Computed properties of InB3N3As (Pmm2)

This crystal was built from AlB3N3As (Pmm2; itself made from BN by substitution) by replacing Al by In.

Method
The geometry is from PBE+D3(BJ) (VASP, 520 eV cutoff) under symmetry constraints.

Computing times, on virtual CPUs of a shared server
Method | k-points | One run
PBE+D3(BJ) (VASP) | 14×6×6 | 4.7 min on 1 CPU
LAK (VASP) | 14×6×6 | 15 min on 4 CPUs
One run is the wall time to compute the 8-atom cell from scratch, at fixed geometry with those k-points, plus any analysis of its bands, orbitals and charges, which differs between methods.

The cell's proportions changed by 42% as it relaxed. A machine-learned potential finds that this structure, once disturbed, distorts and gains at least 271 meV per atom. The density of states is a broadened average over interpolated bands, and can be 20% or more from the value at the Fermi level itself.

Structure
The crystal is orthorhombic (Pmm2). Its primitive cell in JSON:
{"lattice_angstrom": [[2.6764, 0.0, 0.0], [0.0, 6.2342, 0.0], [0.0, 0.0, 8.4233]], "species": ["B", "B", "B", "N", "N", "N", "In", "As"], "fractional": [[0.0, 0.5, 0.6774], [0.5, 0.0, 0.276], [0.0, 0.0, 0.8726], [0.0, 0.5, 0.8331], [0.5, 0.0, 0.8788], [0.0, 0.0, 0.2722], [0.5, 0.5, 0.0352], [0.5, 0.5, 0.488]]}

Properties
Property | PBE+D3(BJ)
Formation energy (eV/atom) | 0.124
Volume per atom (Å³) | 17.57
Density of states at E_F (states/eV per atom) | 0.20

It has no band gap in PBE+D3(BJ), and the states at the Fermi level are mainly N p and As p. The tight-binding model GFN1-xTB has no result, as it relaxes the crystal to another structure.

Stability
In PBE+D3(BJ) it is unstable against its elements.